Relaxed structures: Mg2TiGeO6

In Mg2TiGeO6, every Ti atom was replaced by Zr or Sn. Each began in the structure of Mg2TiGeO6, and the atoms and the lattice relaxed within its symmetry.

Mg2ZrGeO6 (R3), held on the lattice of Mg2TiGeO6, relaxed in PBE (VASP):
{"group": "R3", "cell": {"a": 5.063, "c": 13.921}, "sites": [["Ge", "3a", 0, 0, 0.148], ["Mg", "3a", 0, 0, 0.3571], ["Mg", "3a", 0, 0, 0.6485], ["O", "9b", 0.0061, 0.6336, 0.4172], ["O", "9b", 0.0196, 0.2996, 0.2447], ["Zr", "3a", 0, 0, 0.8608]]}
